Relaxed structures: Ag2As2S3Te3

In Ag2As2S3Te3, a fraction x of the Te atoms was replaced by Se. Every composition used one cell of 10 atoms with 3 of these sites, and the atoms and the lattice relaxed.

Ag2As2S3Te3 (Cm), unstable to distortion according to a learned potential, relaxed in PBEsol (GPAW):
{"group": "Cm", "cell": {"a": 11.59, "b": 7.558, "c": 6.443, "beta": 119.64}, "sites": [["Ag", "4b", 0.0099, 0.2725, 0.9846], ["As", "2a", 0.1622, 0.5, 0.5634], ["As", "2a", 0.3388, 0, 0.4384], ["S", "2a", 0.1621, 0, 0.0846], ["S", "2a", 0.1918, 0.5, 0.245], ["S", "2a", 0.3487, 0.5, 0.8982], ["Te", "2a", 0.2733, 0, 0.7802], ["Te", "4b", 0.0016, 0.2212, 0.5105]]}
